Relaxed structures: BaZn2Al5

Films of BaZn2Al5 with (100) faces were cut to different thicknesses. Each has the bulk's composition, and bare surfaces. Indices refer to the conventional cell of the ordered crystal (Immm). The in-plane lattice was held at the bulk's, and all atoms relaxed.

The (100) surface of BaZn2Al5 (Immm), 4.2 Å film, relaxed in r2SCAN:
16
Lattice="7.3421 0 0 0 10.1886 0 0 0 15.1155" pbc="T T F"
Ba 3.671 5.094 6.14
Zn 0 2.493 6.449
Al 0 5.094 6.425
Zn 0 7.696 6.449
Al 2.322 1.416 6.715
Al 5.02 1.416 6.715
Al 2.322 8.773 6.715
Al 5.02 8.773 6.715
Al 1.349 3.678 8.4
Al 5.993 3.678 8.4
Al 1.349 6.51 8.4
Al 5.993 6.51 8.4
Al 3.671 0 8.69
Zn 3.671 2.602 8.666
Zn 3.671 7.587 8.666
Ba 0 0 8.975

The (100) surface of BaZn2Al5 (Immm), 4.2 Å film, relaxed in PBEsol:
16
Lattice="7.3121 0 0 0 10.1207 0 0 0 15.1155" pbc="T T F"
Ba 3.656 5.06 6.224
Zn 0 2.478 6.442
Al 0 5.06 6.393
Zn 0 7.643 6.442
Al 2.31 1.407 6.71
Al 5.002 1.407 6.71
Al 2.31 8.714 6.71
Al 5.002 8.714 6.71
Al 1.346 3.654 8.405
Al 5.966 3.654 8.405
Al 1.346 6.467 8.405
Al 5.966 6.467 8.405
Al 3.656 0 8.722
Zn 3.656 2.582 8.674
Zn 3.656 7.538 8.674
Ba 0 0 8.892

The (100) surface of BaZn2Al5 (Immm), 6.3 Å film, relaxed in r2SCAN:
24
Lattice="7.3421 0 0 0 10.1886 0 0 0 17.2309" pbc="T T F"
Ba 3.671 5.094 6.236
Al 2.351 1.423 6.527
Al 4.991 1.423 6.527
Zn 0 2.591 6.456
Zn 0 7.597 6.456
Al 2.351 8.766 6.527
Al 4.991 8.766 6.527
Al 0 5.094 6.561
Ba 0 0 8.615
Al 3.671 0 8.615
Zn 3.671 2.593 8.615
Al 1.349 3.626 8.615
Al 5.993 3.626 8.615
Al 1.349 6.563 8.615
Al 5.993 6.563 8.615
Zn 3.671 7.596 8.615
Al 2.351 1.423 10.704
Al 4.991 1.423 10.704
Al 0 5.094 10.67
Al 2.351 8.766 10.704
Al 4.991 8.766 10.704
Zn 0 2.591 10.775
Zn 0 7.597 10.775
Ba 3.671 5.094 10.995

The (100) surface of BaZn2Al5 (Immm), 6.3 Å film, relaxed in PBEsol:
24
Lattice="7.3121 0 0 0 10.1207 0 0 0 17.2309" pbc="T T F"
Ba 3.656 5.06 6.301
Al 2.332 1.42 6.539
Al 4.98 1.42 6.539
Zn 0 2.564 6.467
Al 0 5.06 6.527
Zn 0 7.556 6.467
Al 2.332 8.701 6.539
Al 4.98 8.701 6.539
Ba 0 0 8.615
Al 3.656 0 8.615
Zn 3.656 2.582 8.615
Al 1.348 3.604 8.615
Al 5.964 3.604 8.615
Al 1.348 6.517 8.615
Al 5.964 6.517 8.615
Zn 3.656 7.538 8.615
Al 2.332 1.42 10.692
Al 4.98 1.42 10.692
Al 0 5.06 10.704
Al 2.332 8.701 10.692
Al 4.98 8.701 10.692
Zn 0 2.564 10.764
Zn 0 7.556 10.764
Ba 3.656 5.06 10.93

The (100) surface of BaZn2Al5 (Immm), 8.5 Å film, relaxed in r2SCAN:
32
Lattice="7.3421 0 0 0 10.1886 0 0 0 19.3464" pbc="T T F"
Ba 3.671 5.094 6.225
Zn 0 2.572 6.415
Zn 0 7.617 6.415
Al 2.361 1.44 6.526
Al 4.981 1.44 6.526
Al 2.361 8.749 6.526
Al 4.981 8.749 6.526
Al 0 5.094 6.555
Al 1.346 3.632 8.531
Al 5.996 3.632 8.531
Al 1.346 6.557 8.531
Al 5.996 6.557 8.531
Ba 0 0 8.561
Al 3.671 0 8.599
Zn 3.671 2.545 8.653
Zn 3.671 7.643 8.653
Zn 0 2.549 10.693
Al 0 5.094 10.747
Zn 0 7.64 10.693
Al 2.325 1.462 10.815
Al 5.017 1.462 10.815
Ba 3.671 5.094 10.786
Al 2.325 8.726 10.815
Al 5.017 8.726 10.815
Al 3.671 0 12.791
Al 1.31 3.654 12.82
Al 6.032 3.654 12.82
Al 1.31 6.534 12.82
Al 6.032 6.534 12.82
Zn 3.671 2.523 12.932
Zn 3.671 7.666 12.932
Ba 0 0 13.121

The (100) surface of BaZn2Al5 (Immm), 8.5 Å film, relaxed in PBEsol:
32
Lattice="7.3121 0 0 0 10.1207 0 0 0 19.3464" pbc="T T F"
Ba 3.656 5.06 6.31
Zn 0 2.544 6.434
Zn 0 7.577 6.434
Al 0 5.06 6.541
Al 2.341 1.434 6.553
Al 4.971 1.434 6.553
Al 2.341 8.686 6.553
Al 4.971 8.686 6.553
Al 1.347 3.599 8.547
Al 5.966 3.599 8.547
Al 1.347 6.522 8.547
Al 5.966 6.522 8.547
Ba 0 0 8.567
Al 3.656 0 8.624
Zn 3.656 2.54 8.665
Zn 3.656 7.581 8.665
Zn 0 2.52 10.682
Al 0 5.06 10.722
Zn 0 7.6 10.682
Al 2.309 1.461 10.8
Al 5.003 1.461 10.8
Ba 3.656 5.06 10.779
Al 2.309 8.66 10.8
Al 5.003 8.66 10.8
Al 3.656 0 12.805
Al 1.315 3.626 12.793
Al 5.997 3.626 12.793
Al 1.315 6.495 12.793
Al 5.997 6.495 12.793
Zn 3.656 2.517 12.913
Zn 3.656 7.604 12.913
Ba 0 0 13.036

The (100) surface of BaZn2Al5 (Immm), 10.6 Å film, relaxed in r2SCAN:
40
Lattice="7.3421 0 0 0 10.1886 0 0 0 21.4618" pbc="T T F"
Ba 3.671 5.094 6.219
Zn 0 2.577 6.446
Zn 0 7.611 6.446
Al 2.358 1.419 6.499
Al 4.984 1.419 6.499
Al 2.358 8.769 6.499
Al 4.984 8.769 6.499
Al 0 5.094 6.582
Ba 0 0 8.589
Al 3.671 0 8.596
Zn 3.671 2.553 8.603
Al 1.34 3.63 8.575
Al 6.003 3.63 8.575
Al 1.34 6.559 8.575
Al 6.003 6.559 8.575
Zn 3.671 7.635 8.603
Al 2.338 1.482 10.731
Al 5.004 1.482 10.731
Zn 0 2.58 10.731
Al 0 5.094 10.731
Ba 3.671 5.094 10.731
Zn 0 7.609 10.731
Al 2.338 8.707 10.731
Al 5.004 8.707 10.731
Ba 0 0 12.873
Al 3.671 0 12.866
Zn 3.671 2.553 12.859
Al 1.34 3.63 12.887
Al 6.003 3.63 12.887
Al 1.34 6.559 12.887
Al 6.003 6.559 12.887
Zn 3.671 7.635 12.859
Al 0 5.094 14.88
Al 2.358 1.419 14.962
Al 4.984 1.419 14.962
Zn 0 2.577 15.016
Zn 0 7.611 15.016
Al 2.358 8.769 14.962
Al 4.984 8.769 14.962
Ba 3.671 5.094 15.243

The (100) surface of BaZn2Al5 (Immm), 10.6 Å film, relaxed in PBEsol:
40
Lattice="7.3121 0 0 0 10.1207 0 0 0 21.4618" pbc="T T F"
Ba 3.656 5.06 6.312
Al 2.337 1.412 6.537
Al 4.975 1.412 6.537
Zn 0 2.552 6.478
Zn 0 7.569 6.478
Al 2.337 8.709 6.537
Al 4.975 8.709 6.537
Al 0 5.06 6.569
Ba 0 0 8.612
Al 3.656 0 8.626
Zn 3.656 2.546 8.626
Al 1.34 3.602 8.594
Al 5.972 3.602 8.594
Al 1.34 6.518 8.594
Al 5.972 6.518 8.594
Zn 3.656 7.575 8.626
Al 2.316 1.477 10.731
Al 4.996 1.477 10.731
Zn 0 2.554 10.731
Al 0 5.06 10.731
Ba 3.656 5.06 10.731
Zn 0 7.567 10.731
Al 2.316 8.643 10.731
Al 4.996 8.643 10.731
Ba 0 0 12.85
Al 3.656 0 12.836
Zn 3.656 2.546 12.836
Zn 3.656 7.575 12.836
Al 1.34 3.602 12.868
Al 5.972 3.602 12.868
Al 1.34 6.518 12.868
Al 5.972 6.518 12.868
Al 2.337 1.412 14.925
Al 4.975 1.412 14.925
Al 0 5.06 14.893
Al 2.337 8.709 14.925
Al 4.975 8.709 14.925
Zn 0 2.552 14.983
Zn 0 7.569 14.983
Ba 3.656 5.06 15.15
